Trigonal La3Fe7Pt2 from first principles

The starting structure is that of Gd3Ag2Al7 (R-3m), with Al replaced by Fe, Gd replaced by La, and Ag replaced by Pt.

Method
VASP relaxed the atoms and the lattice in PBE, with PBE PAW potentials (Fe_pv, La, Pt), a 520 eV cutoff, Gaussian smearing of 0.1 eV and 6×6×6 k-points along the computed cell's own vectors. The spins are collinear and spin–orbit coupling is left out, so no moment has an orbital part. An atom's moment is the part within a sphere round it, so the atoms' moments needn't add up to the cell's. In a test, such moments on V to Ni lay typically 0.2 to 0.4 μB from measured ordered moments. In a test, a search of spin orders like the one below ended with antiparallel spins for three in four known antiferromagnets, and with parallel ones for seven in eight ferromagnets.

Computing times, on virtual CPUs of a shared server
Method | k-points | Work | Runs | Total CPU time
PBE (VASP) | 6×6×6 | 1 cell of 24 atoms, relaxed | 8 | 60 h
A total includes any relaxation, mostly from another method's geometry, and further runs for band edges, spin states, other properties or references, whose cells and meshes can differ.

The PBE formation energy is against the pure elements, each relaxed by the same method, and has no fitted corrections. In a test on known compounds, such values lay typically 0.05 eV per atom from measured enthalpies, and over 0.18 in one case of ten. It doesn't show whether the crystal is stable against other compounds.

Results
Property | Method and value
Net spin moment of the 24-atom cell | PBE gives 0.00 μB
Formation energy | PBE gives −0.149 eV/atom
Volume | PBE gives 17.30 Å³ per atom

In PBE the state given has antiparallel spins that cancel, and no gap or one of under 0.1 eV. Its spins started with sizes of 3 μB on Fe. The cell was doubled to hold this order. The crystal was first relaxed from a start with parallel spins, and two other patterns of signs were then tried at that geometry. The lower lay 27 meV per atom of Fe below the first state, so it was relaxed in its turn and is the one given. The first had antiparallel spins that don't cancel, with a net moment of 30.21 μB for this cell. An order that wasn't tried may lie lower. The relaxation kept the symmetry of the atoms and their starting spins. Any distortions of under 0.02 Å were then averaged out.

Structure
The crystal is trigonal (R-3m). Its 24-atom cell in fractional coordinates:
a, b, c = 5.265, 5.265, 17.562 Å; α, β, γ = 81.38°, 98.62°, 120°
Fe 0.5481 0.4519 0.1256
Fe 0.4706 0.0481 0.3744
Fe 0.0294 0.4519 0.1256
Fe 0.5481 0.9706 0.1256
Fe 0.9519 0.0481 0.3744
Fe 0.75 0.25 0.25
Fe 0.9519 0.5294 0.3744
Fe 0.0481 0.9519 0.6256
Fe 0.9706 0.5481 0.8744
Fe 0.5294 0.9519 0.6256
Fe 0.0481 0.4706 0.6256
Fe 0.4519 0.5481 0.8744
Fe 0.25 0.75 0.75
Fe 0.4519 0.0294 0.8744
La 0.071 0.929 0.2129
La 0.429 0.571 0.2871
La 0 0 0
La 0.571 0.429 0.7129
La 0.929 0.071 0.7871
La 0.5 0.5 0.5
Pt 0.6654 0.3346 0.9963
Pt 0.8346 0.1654 0.5037
Pt 0.1654 0.8346 0.4963
Pt 0.3346 0.6654 0.0037

Spin moments in μB, in the same order of atoms:
PBE: 2.38 2.38 2.38 2.38 2.38 2.25 2.38 −2.38 −2.38 −2.38 −2.38 −2.38 −2.25 −2.38 −0.37 −0.37 0.00 0.37 0.37 0.00 −0.03 −0.03 0.03 0.03